Relaxed structures: ZrVPt2Se8

In ZrVPt2Se8, every Zr atom was replaced by Ti, Mo or Sn. Each began in the structure of ZrVPt2Se8, and the atoms and the lattice relaxed within its symmetry.

ZrVPt2Se8 (P2/m), spin-polarized, unstable to distortion according to a learned potential, relaxed in rVV10:
{"group": "P2/m", "cell": {"a": 6.349, "b": 3.73, "c": 11.673, "beta": 91.13}, "sites": [["Pt", "1a", 0, 0, 0], ["Pt", "1h", 0.5, 0.5, 0.5], ["Se", "2m", 0.3216, 0, 0.8611], ["Se", "2m", 0.3306, 0, 0.3776], ["Se", "2n", 0.1509, 0.5, 0.1322], ["Se", "2n", 0.1661, 0.5, 0.6219], ["V", "1c", 0, 0, 0.5], ["Zr", "1e", 0.5, 0.5, 0]]}

TiVPt2Se8 (P2/m), spin-polarized, unstable to distortion according to a learned potential, relaxed in rVV10:
{"group": "P2/m", "cell": {"a": 6.349, "b": 3.672, "c": 11.433, "beta": 90.71}, "sites": [["Pt", "1a", 0, 0, 0], ["Pt", "1h", 0.5, 0.5, 0.5], ["Se", "2m", 0.3296, 0, 0.3742], ["Se", "2m", 0.3315, 0, 0.8684], ["Se", "2n", 0.1659, 0.5, 0.1294], ["Se", "2n", 0.1659, 0.5, 0.6259], ["Ti", "1e", 0.5, 0.5, 0], ["V", "1c", 0, 0, 0.5]]}

MoVPt2Se8 (P2/m), spin-polarized, unstable to distortion according to a learned potential, relaxed in rVV10:
{"group": "P2/m", "cell": {"a": 6.531, "b": 3.622, "c": 11.171, "beta": 90.7}, "sites": [["Mo", "1e", 0.5, 0.5, 0], ["Pt", "1a", 0, 0, 0], ["Pt", "1h", 0.5, 0.5, 0.5], ["Se", "2m", 0.3301, 0, 0.1318], ["Se", "2m", 0.3304, 0, 0.6273], ["Se", "2n", 0.1656, 0.5, 0.373], ["Se", "2n", 0.171, 0.5, 0.8716], ["V", "1c", 0, 0, 0.5]]}

SnVPt2Se8 (P2/m), spin-polarized, relaxed in rVV10:
{"group": "P2/m", "cell": {"a": 6.62, "b": 3.776, "c": 11.104, "beta": 90.05}, "sites": [["Pt", "1a", 0, 0, 0], ["Pt", "1h", 0.5, 0.5, 0.5], ["Se", "2m", 0.3109, 0, 0.1383], ["Se", "2m", 0.332, 0, 0.6232], ["Se", "2n", 0.1491, 0.5, 0.8702], ["Se", "2n", 0.1664, 0.5, 0.3774], ["Sn", "1e", 0.5, 0.5, 0], ["V", "1c", 0, 0, 0.5]]}

TiVPt2Se8 (P2/m), held on the lattice of ZrVPt2Se8, spin-polarized, relaxed in r2SCAN+rVV10:
{"group": "P2/m", "cell": {"a": 6.219, "b": 3.672, "c": 11.781, "beta": 91.5}, "sites": [["Pt", "1a", 0, 0, 0], ["Pt", "1h", 0.5, 0.5, 0.5], ["Se", "2m", 0.3273, 0, 0.8745], ["Se", "2m", 0.3345, 0, 0.3808], ["Se", "2n", 0.163, 0.5, 0.1221], ["Se", "2n", 0.1697, 0.5, 0.6203], ["Ti", "1e", 0.5, 0.5, 0], ["V", "1c", 0, 0, 0.5]]}

TiVPt2Se8 (P2/m), held on the lattice of ZrVPt2Se8, spin-polarized, relaxed in rVV10:
{"group": "P2/m", "cell": {"a": 6.349, "b": 3.73, "c": 11.673, "beta": 91.13}, "sites": [["Pt", "1a", 0, 0, 0], ["Pt", "1h", 0.5, 0.5, 0.5], ["Se", "2m", 0.3304, 0, 0.3777], ["Se", "2m", 0.3308, 0, 0.8714], ["Se", "2n", 0.1653, 0.5, 0.1257], ["Se", "2n", 0.1664, 0.5, 0.6232], ["Ti", "1e", 0.5, 0.5, 0], ["V", "1c", 0, 0, 0.5]]}
